Tetragonal RbAgZnO2 from first principles

This crystal was modelled from RbKCdO2 (I4mm) by replacing Cd by Zn, then replacing K by Ag.

Method
The geometry is from HSE06 (our DFT code, 420 eV cutoff) under symmetry constraints. Values from r2SCAN (our DFT code) and the machine-learned potential SevenNet-l3i5 follow a separate relaxation.

Computing times, on virtual CPUs of a shared AMD EPYC server
Method | k-points | One run
HSE06 (our DFT code) | 9×9×9 | 40 s on 8 CPUs
HSE06 (VASP) | 4×4×4 | not given
r2SCAN (our DFT code) | 9×9×9 | 50 s on 1 CPU
r2SCAN+D3(BJ) (our DFT code) | 9×9×9 | 30 s on 1 CPU
HISS (our DFT code) | 5×5×5 | 58 s on 1 CPU
SevenNet-l3i5 | n/a | under 1 s on 1 CPU
One run is the wall time to compute the 5-atom cell from scratch, at fixed geometry with those k-points, plus any analysis of its bands, orbitals and charges, which differs between methods. Semilocal runs correct the energies, forces and stresses of HSE06 (VASP) for a coarse k-mesh, and a single run's time leaves them out.

The cell's proportions changed by 31% as it relaxed. A machine-learned potential finds that this structure, once disturbed, distorts and gains at least 87 meV per atom.

Structure
data_RbAgZnO2
_symmetry_space_group_name_H-M 'I4mm'
_symmetry_Int_Tables_number 107
_cell_length_a 3.558
_cell_length_b 3.558
_cell_length_c 15.248
_cell_angle_alpha 90
_cell_angle_beta 90
_cell_angle_gamma 90
loop_
_atom_site_label
_atom_site_fract_x
_atom_site_fract_y
_atom_site_fract_z
O1 0 0 0.43
O2 0 0 0.1993
Ag1 0 0 0.6996
Rb1 0 0 0.0029
Zn1 0 0 0.3172

Properties
Band gap (eV): HSE06 gives 1.01, r2SCAN gives 0.15
Formation energy (eV/atom): HSE06 gives −0.710, r2SCAN gives −0.852, SevenNet-l3i5 gives −0.724
Volume per atom (Å³): HSE06 gives 19.30, r2SCAN gives 18.65, SevenNet-l3i5 gives 19.48
Highest phonon at Γ (cm⁻¹): SevenNet-l3i5 gives 770

In HSE06 the gap is indirect; the valence edge is mainly O p and Ag d. The hybrid HISS in our DFT code disagrees on the band gap, giving 1.68 eV. BLYP in the program VASP disagrees on the volume per atom, giving 20.92 Å³.

Stability
At 0 K, PBEsol in our DFT code finds a vibration that is very soft or unstable, though N12 in the program VASP finds no imaginary vibration at the zone centre.